Relaxed structures: FeCoNiGa

One point defect at a time was put into FeCoNiGa: Fe-on-Ga antisite; Ni-on-Ga antisite. The perfect cell has 32 atoms. Its lattice was held, and the atoms relaxed.

FeCoNiGa (I-4m2), spin-polarized, relaxed in PBEsol:
{"group": "I-4m2", "cell": {"a": 3.696, "c": 6.58}, "sites": [["Co", "2d", 0, 0.5, 0.75], ["Fe", "2a", 0, 0, 0], ["Ga", "2b", 0, 0, 0.5], ["Ni", "2c", 0, 0.5, 0.25]]}

A neutral Fe-on-Ga antisite in FeCoNiGa (I-4m2), 32-atom cell, spin-polarized, relaxed in PBEsol:
{"group": "I-4m2", "cell": {"a": 7.392, "c": 13.16}, "sites": [["Co", "8i", 0, 0.2454, 0.1239], ["Co", "8i", 0, 0.25, 0.6253], ["Fe", "2a", 0, 0, 0], ["Fe", "2c", 0, 0.5, 0.25], ["Fe", "2d", 0, 0.5, 0.75], ["Fe", "4e", 0, 0, 0.2508], ["Fe", "8g", 0.2456, 0.2456, 0], ["Ga", "2b", 0, 0, 0.5], ["Ga", "4f", 0, 0.5, 0.5005], ["Ga", "8h", 0.249, 0.251, 0.25], ["Ni", "8i", 0, 0.2495, 0.8734], ["Ni", "8i", 0, 0.2515, 0.3758]]}

A neutral Ni-on-Ga antisite in FeCoNiGa (I-4m2), 32-atom cell, spin-polarized, relaxed in PBEsol:
{"group": "I-4m2", "cell": {"a": 7.392, "c": 13.16}, "sites": [["Co", "8i", 0, 0.2461, 0.1252], ["Co", "8i", 0, 0.2501, 0.6242], ["Fe", "2c", 0, 0.5, 0.25], ["Fe", "2d", 0, 0.5, 0.75], ["Fe", "4e", 0, 0, 0.2523], ["Fe", "8g", 0.2428, 0.2428, 0], ["Ga", "2b", 0, 0, 0.5], ["Ga", "4f", 0, 0.5, 0.5001], ["Ga", "8h", 0.2495, 0.2505, 0.25], ["Ni", "2a", 0, 0, 0], ["Ni", "8i", 0, 0.248, 0.8741], ["Ni", "8i", 0, 0.2508, 0.377]]}
